Relaxed structures: NbMoN2

The amount of Sb in NbMoN2 was varied, by putting it in place of one Mo atom in cells of 32 and 16 atoms. In each cell the atoms and the lattice relaxed.

Sb substituting for Mo in NbMoN2 (Pmm2), 12.5% Sb, relaxed in PBEsol (VASP):
{"group": "Fmm2", "cell": {"a": 11.487, "b": 11.649, "c": 10.066}, "sites": [["Mo", "4a", 0, 0, 0.0014], ["Mo", "8b", 0.25, 0.25, 0.002], ["Mo", "8c", 0, 0.2441, 0.9994], ["Mo", "8d", 0.2469, 0, 0.9994], ["N", "8d", 0.1229, 0, 0.8341], ["N", "8d", 0.1367, 0, 0.3264], ["N", "16e", 0.1242, 0.1252, 0.0822], ["N", "16e", 0.1243, 0.2496, 0.3336], ["N", "16e", 0.1373, 0.1312, 0.5846], ["Nb", "8c", 0, 0.1263, 0.7542], ["Nb", "8c", 0, 0.1268, 0.2483], ["Nb", "16e", 0.2494, 0.126, 0.7497], ["Sb", "4a", 0, 0, 0.5037]]}

Sb substituting for Mo in NbMoN2 (Pmm2), 25% Sb, relaxed in PBEsol (VASP):
{"group": "Fmm2", "cell": {"a": 5.862, "b": 11.634, "c": 10.106}, "sites": [["Mo", "4a", 0, 0, 0.3753], ["Mo", "8c", 0, 0.2497, 0.3741], ["N", "8c", 0, 0.1211, 0.5432], ["N", "8c", 0, 0.1381, 0.0474], ["N", "16e", 0.2391, 0.136, 0.2902], ["Nb", "8b", 0.25, 0.25, 0.1264], ["Nb", "8d", 0.2496, 0, 0.6217], ["Sb", "4a", 0, 0, 0.8716]]}
